Relaxed structures: Pt3S2Se4

In Pt3S2Se4, every Pt atom was replaced by Ti, Zr or Sn. Each began in the structure of Pt3S2Se4, and the atoms and the lattice relaxed within its symmetry.

Zr3S2Se4 (P-3m1), relaxed in PBE+D3(BJ) (VASP):
{"group": "P-3m1", "cell": {"a": 3.703, "c": 17.797}, "sites": [["S", "2d", "1/3", "2/3", 0.921], ["Se", "2d", "1/3", "2/3", 0.2498], ["Se", "2d", "1/3", "2/3", 0.5907], ["Zr", "1b", 0, 0, 0.5], ["Zr", "2c", 0, 0, 0.1575]]}

Sn3S2Se4 (P-3m1), relaxed in PBE+D3(BJ) (VASP):
{"group": "P-3m1", "cell": {"a": 3.783, "c": 17.821}, "sites": [["S", "2d", "1/3", "2/3", 0.9238], ["Se", "2d", "1/3", "2/3", 0.2475], ["Se", "2d", "1/3", "2/3", 0.5906], ["Sn", "1b", 0, 0, 0.5], ["Sn", "2c", 0, 0, 0.1573]]}

Zr3S2Se4 (P-3m1), held on the lattice of Pt3S2Se4, relaxed in PBE+D3(BJ) (VASP):
{"group": "P-3m1", "cell": {"a": 3.707, "c": 14.324}, "sites": [["S", "2d", "1/3", "2/3", 0.9318], ["Se", "2d", "1/3", "2/3", 0.2571], ["Se", "2d", "1/3", "2/3", 0.6015], ["Zr", "1b", 0, 0, 0.5], ["Zr", "2c", 0, 0, 0.1527]]}
